Computed properties of Pt3PdSi2Ge2 (P1)

Pt3PdSi2Ge2 was derived from Pt3PdSi4 (Pm; itself made from PtSi by substitution) by making a 2 + 2 superlattice of Si and Ge (010) planes (on the ordered crystal's own axes).

Method
The DFT code relaxed the cell in PBEsol, with the DFT code's soft PAW datasets, plane waves to 420 eV, Gaussian smearing of 0.1 eV. A copy was also relaxed with the machine-learned potential PET-OMat-S.

Computing times, on virtual CPUs of a shared Intel Xeon (Granite Rapids) server
Method | k-points | One run
PBEsol | 6×5×4 | 4.5 min on 2 CPUs
PET-OMat-S | n/a | under 1 s on 1 CPU
One run is the wall time to compute the 16-atom cell from scratch, at fixed geometry with those k-points, plus any analysis of its bands, orbitals and charges, which differs between methods.

The density of states is a broadened average over interpolated bands, and can be 20% or more from the value at the Fermi level itself.

Structure
The crystal is triclinic (P1). Its primitive cell in fractional coordinates:
a, b, c = 5.638, 6.038, 7.265 Å; α, β, γ = 90.06°, 90.02°, 90.09°
Ge 0.317 0.0911 0.9983
Ge 0.6838 0.9103 0.752
Ge 0.8176 0.4083 0.9987
Ge 0.1791 0.5891 0.7519
Si 0.3205 0.0794 0.4996
Si 0.6831 0.9197 0.2503
Si 0.8127 0.421 0.4995
Si 0.1848 0.5805 0.2499
Pd 0.003 0.1894 0.7331
Pd 0.0025 0.1958 0.2641
Pt 0.4975 0.6891 0.0131
Pt 0.4979 0.6939 0.489
Pt 0.5018 0.3085 0.7374
Pt 0.5018 0.3028 0.2606
Pt 0.9974 0.8132 0.0161
Pt 0.9993 0.8079 0.4865

Properties
Formation energy (eV/atom): PBEsol gives −0.616, PET-OMat-S gives −0.553
Volume per atom (Å³): PBEsol gives 15.46, PET-OMat-S gives 16.04
Bulk modulus (GPa): PET-OMat-S gives 146
Density of states within 0.4 eV of E_F (states/eV per atom): PBEsol gives 0.28

It has no band gap in PBEsol.

Stability
At 0 K, PET-OMat-S finds no imaginary vibration in a supercell of 64 atoms.